Computed properties of Au4AlGa3O8 (P-3m1)

Au4AlGa3O8 was modelled from Cu4InGa3O8 (P-3m1; itself made from CuGaO2 by substitution) by replacing In by Al, then replacing Cu by Au.

Method
The geometry is from PBE (VASP, 520 eV cutoff) under symmetry constraints. Values from the machine-learned potential MACE-MPA-0 follow a separate relaxation.

Computing times, on virtual CPUs of a shared server
Method | k-points | One run
PBE (VASP) | 12×12×1 | 3.5 min on 2 CPUs
MACE-MPA-0 | n/a | under 1 s on 1 CPU
One run is the wall time to compute the 16-atom cell from scratch, at fixed geometry with those k-points, plus any analysis of its bands, orbitals and charges, which differs between methods.

The density of states is a broadened average over interpolated bands, and can be 20% or more from the value at the Fermi level itself. The orbitals' densities at the program's own Fermi level add up to more than the PBE density of states. Two such values in three are over 10% too low, and some by half.

Structure
The crystal is trigonal, P-3m1 (No. 164), with a = 3.021 Å, c = 24.832 Å. Its sites are O 2d (1/3, 2/3, 0.2076), 2d (2/3, 1/3, 0.4592), 2d (1/3, 2/3, 0.0372), 2d (2/3, 1/3, 0.2891); Au 2d (2/3, 1/3, 0.3742), 2d (1/3, 2/3, 0.1225); Ga 2c (0, 0, 0.2484), 1b (0, 0, 1/2); Al 1a (0, 0, 0).

Stability
At 0 K, MACE-MPA-0 finds no imaginary vibration in a supercell of 64 atoms.

Properties
Method | Formation energy (eV/atom) | Volume per atom (Å³) | Bulk modulus (GPa) | Density of states within 0.4 eV of E_F (states/eV per atom)
PBE | −1.337 | 12.27 | n/a | 0.05
MACE-MPA-0 | −1.455 | 12.33 | 141 | n/a

It has no band gap in PBE.